Relaxed structures: Ba2LaSbO6

In Ba2LaSbO6, one O atom in 24 was replaced by N, F or P. All runs used one cell of 40 atoms, in which the atoms and the lattice relaxed.

Ba2LaSbO6 (R-3), relaxed in r2SCAN+D3(BJ)-ATM:
{"group": "R-3", "cell": {"a": 6.127, "c": 14.81}, "sites": [["Ba", "6c", 0, 0, 0.2517], ["La", "3a", 0, 0, 0], ["O", "18f", 0.031, 0.5648, 0.2442], ["Sb", "3b", 0, 0, 0.5]]}

N substituting for O in Ba2LaSbO6 (R-3), 1 in 24, spin-polarized, relaxed in PBE:
40
Lattice="-6.2087 3.5601 -5.0131 6.175 3.5763 -4.9597 -0.0308 -7.1682 -5.0092" pbc="T T T"
Sb -3.149 -1.818 -12.5
O -1.533 -2.337 -11.39
O 2.801 -0.202 -11.267
Ba -0.012 -0.042 -11.195
O -1.223 2.46 -11.236
La -6.233 -3.604 -10.012
La -3.104 1.751 -9.973
Ba -3.156 -1.834 -8.801
O -1.933 -4.306 -8.725
O 4.254 -4.294 -8.719
Ba 3.019 -1.808 -8.749
O -5.973 -1.637 -8.722
O 0.173 -1.64 -8.727
O 1.142 1.084 -8.74
Ba -0.036 3.575 -8.74
O -1.7 0.479 -8.58
O -2.824 3.71 -8.649
O 4.528 0.554 -8.527
O 1.45 5.93 -8.542
Sb -6.215 -0.024 -7.516
Sb -0.065 -0.007 -7.508
Sb 3.073 5.35 -7.462
O -4.572 -0.588 -6.456
O -1.509 -5.976 -6.434
N 1.618 -0.516 -6.434
O -0.398 1.665 -6.374
O 2.772 -3.741 -6.322
O 5.934 1.614 -6.261
O -4.324 4.272 -6.268
O 1.871 4.257 -6.252
Ba -0.013 -3.629 -6.22
O -1.174 -1.134 -6.221
Ba -3.125 1.775 -6.218
Ba 3.143 1.815 -6.144
La -3.111 -1.809 -5.003
La -0.028 3.56 -4.996
Ba -0.04 0.003 -3.773
O 1.171 -2.48 -3.745
O -2.86 0.159 -3.707
O 1.475 2.321 -3.601

N substituting for O in Ba2LaSbO6 (R-3), 1 in 24, spin-polarized, relaxed in r2SCAN+D3(BJ)-ATM:
40
Lattice="-6.1477 3.5221 -4.9655 6.1144 3.5391 -4.912 -0.0313 -7.1038 -4.9692" pbc="T T T"
Sb -3.117 -1.81 -12.387
O -1.533 -2.331 -11.29
O 2.815 -0.206 -11.186
Ba -0.017 -0.043 -11.105
O -1.201 2.466 -11.114
La -6.169 -3.578 -9.925
La -3.073 1.724 -9.878
La 3.03 1.744 -9.873
O -1.907 -4.313 -8.656
Ba -3.125 -1.832 -8.712
Ba 3.001 -1.804 -8.67
O 1.116 1.035 -8.677
Ba -0.035 3.535 -8.652
O 4.221 -4.302 -8.648
O -5.965 -1.633 -8.621
O 0.142 -1.639 -8.612
O -1.682 0.467 -8.489
O -2.826 3.658 -8.534
O 4.483 0.556 -8.423
O 1.454 5.887 -8.447
Sb -6.157 -0.029 -7.451
Sb -0.069 -0.012 -7.442
Sb 3.044 5.294 -7.39
O -1.51 -5.944 -6.392
O -4.534 -0.6 -6.424
N 1.603 -0.505 -6.381
O 2.778 -3.7 -6.298
O -0.37 1.65 -6.345
Ba -0.019 -3.599 -6.182
O -1.159 -1.094 -6.154
O 5.92 1.6 -6.229
Ba -3.097 1.757 -6.169
O -4.284 4.267 -6.199
O 1.851 4.251 -6.184
Ba 3.117 1.799 -6.102
La -0.024 3.521 -4.948
O 1.145 -2.496 -3.736
Ba -0.039 -0.002 -3.73
O -2.873 0.151 -3.652
O 1.478 2.303 -3.56

P substituting for O in Ba2LaSbO6 (R-3), 1 in 24, spin-polarized, relaxed in PBE:
40
Lattice="-6.3506 3.5499 -5.2084 6.2327 3.5651 -5.0494 -0.0705 -7.0523 -5.0822" pbc="T T T"
O 2.778 -0.077 -11.61
O -1.835 -2.238 -11.476
Ba -0.062 0.032 -11.523
O -1.423 2.637 -11.549
La -6.351 -3.429 -10.161
La -3.149 1.743 -10.169
La 3.032 1.798 -10.169
O -1.695 0.263 -9.309
O 0.997 0.985 -9.194
Ba -0.074 3.575 -9.032
Ba -3.251 -1.874 -8.936
Ba 2.973 -1.764 -8.898
O 1.623 5.937 -8.914
O -1.8 -4.383 -8.796
O 0.204 -1.796 -8.799
O 4.776 0.674 -8.804
O -2.896 3.661 -8.777
O 4.412 -4.252 -8.744
O -6.025 -1.646 -8.741
O -4.917 1.033 -8.735
Sb -0.315 0.01 -7.938
Sb -6.322 0.037 -7.675
Sb 3.047 -5.242 -7.587
Sb 3.095 5.31 -7.624
O -0.7 1.811 -6.981
O -1.749 -0.97 -6.819
O 2.655 -3.49 -6.611
O -4.634 4.396 -6.584
Ba -0.104 -3.453 -6.484
O 1.715 4.341 -6.493
O -4.842 -0.512 -6.366
Ba -3.316 1.783 -6.414
O 6.027 1.757 -6.382
O -1.712 -5.906 -6.341
P 1.333 -0.239 -6.236
Ba 3.383 2.028 -6.193
La -0.069 3.44 -5.228
O 1.625 2.348 -3.845
O -2.859 0.048 -3.626
Ba -0.045 -0.024 -3.458

P substituting for O in Ba2LaSbO6 (R-3), 1 in 24, spin-polarized, relaxed in r2SCAN+D3(BJ)-ATM:
40
Lattice="-6.2745 3.5013 -5.1665 6.1759 3.5461 -5.0104 -0.0859 -6.978 -5.0367" pbc="T T T"
Sb -3.269 -1.674 -12.684
O 2.8 -0.044 -11.553
Ba -0.056 0.023 -11.452
O -1.842 -2.231 -11.371
O -1.42 2.689 -11.445
La -6.291 -3.406 -10.075
La -3.102 1.727 -10.08
La 3.009 1.792 -10.085
O -1.644 0.249 -9.265
O 1.016 0.913 -9.118
Ba -0.065 3.563 -8.956
Ba -3.237 -1.842 -8.867
Ba 2.925 -1.733 -8.832
O 1.643 5.9 -8.838
O -1.776 -4.411 -8.731
O 4.386 -4.262 -8.664
O 0.158 -1.799 -8.684
O 4.748 0.716 -8.718
O -4.849 0.943 -8.682
O -2.894 3.603 -8.653
O -6.023 -1.641 -8.648
Sb -0.314 0.006 -7.883
Sb -6.255 0.028 -7.609
Sb 3.076 5.27 -7.561
O -0.666 1.801 -6.978
O -1.761 -0.872 -6.766
O 2.662 -3.431 -6.583
O -4.594 4.42 -6.522
Ba -0.097 -3.435 -6.402
Ba -3.264 1.752 -6.366
O 6.02 1.763 -6.354
O 1.692 4.376 -6.426
O -1.734 -5.856 -6.28
O -4.816 -0.548 -6.322
P 1.299 -0.228 -6.174
Ba 3.366 2.002 -6.157
La -0.06 3.395 -5.19
O 1.649 2.348 -3.816
O -2.877 0.031 -3.558
Ba -0.054 -0.005 -3.422
